Crystal record: Rb2K2OBr2 (Imm2)

The starting structure is that of K4OBr2 (I4/mmm), with half of the K replaced by Rb in one ordered arrangement.

VASP relaxed the cell in PBE, with PBE PAW potentials (O, K_sv, Br, Rb_sv), a 520 eV cutoff, Gaussian smearing of 0.02 eV. A copy was also relaxed with the machine-learned potential SevenNet-0.

Computing times, on virtual CPUs of a shared server
Method | k-points | One run
PBE (VASP) | 5×5×5 | 2.7 min on 1 CPU
LAK (VASP) | 5×5×5 | 9.8 min on 1 CPU
r2SCANh (VASP) | 3×3×3 | 5.3 min on 4 CPUs
SevenNet-0 | n/a | under 1 s on 1 CPU
One run is the wall time to compute the 7-atom cell from scratch, at fixed geometry with those k-points, plus any analysis of its bands, orbitals and charges, which differs between methods.

The formation energy's elemental references include the Br2 molecule.

The crystal is orthorhombic (Imm2). Its primitive cell in POSCAR format:
Rb2K2OBr2
1.0
0 -5.5136 0
-5.2639 0 0
2.632 -2.7568 -8.5954
O K Br Rb
1 2 2 2
Direct
0.9961 0.0039 0.0079
0.9963 0.5037 0.0075
0.8466 0.1534 0.3068
0.3582 0.6418 0.2837
0.6475 0.3525 0.7049
0.1555 0.8445 0.689
0.4999 0.0001 0.0002

Method | Formation energy (eV/atom) | Bulk modulus (GPa) | Shear modulus (GPa)
PBE | −1.479 | 14 | 7
SevenNet-0 | −1.518 | 18 | 10

At 0 K, PBE finds a vibration that is very soft or unstable, though PBE in the program Quantum ESPRESSO finds no imaginary vibration at the zone centre.